Relaxed structures: TiTaSiGe

Superlattices of TiTaSiGe and TiNbSiGe were built with (010) interfaces. Each has n planes of Ta and then n of Nb, and n was varied. Indices refer to the conventional cell of the ordered crystal (Pmm2). Each stands free: its atoms and lattice relaxed, so the two kinds of layer share one in-plane lattice. The two pure crystals are given unstrained, in the same structure.

Ti2TaNbSi2Ge2 (Pmm2), 1 + 1 superlattice, relaxed in PBE (VASP):
{"group": "Pmm2", "cell": {"a": 2.968, "b": 8.421, "c": 5.16}, "sites": [["Ge", "2g", 0, 0.2496, 0.3556], ["Nb", "1c", 0.5, 0, 0.5407], ["Si", "2h", 0.5, 0.2496, 0.8712], ["Ta", "1d", 0.5, 0.5, 0.5421], ["Ti", "1a", 0, 0, 0.0288], ["Ti", "1b", 0, 0.5, 0.0288]]}

Ti2TaNbSi2Ge2 (Pmm2), 2 + 2 superlattice, relaxed in PBE (VASP):
{"group": "Pmm2", "cell": {"a": 2.98, "b": 16.844, "c": 5.138}, "sites": [["Ge", "1a", 0, 0, 0.3555], ["Ge", "1b", 0, 0.5, 0.357], ["Ge", "2g", 0, 0.25, 0.3563], ["Nb", "2h", 0.5, 0.3749, 0.5397], ["Si", "1c", 0.5, 0, 0.8721], ["Si", "1d", 0.5, 0.5, 0.8724], ["Si", "2h", 0.5, 0.2501, 0.8722], ["Ta", "2h", 0.5, 0.1249, 0.5414], ["Ti", "2g", 0, 0.1249, 0.0282], ["Ti", "2g", 0, 0.3749, 0.0278]]}
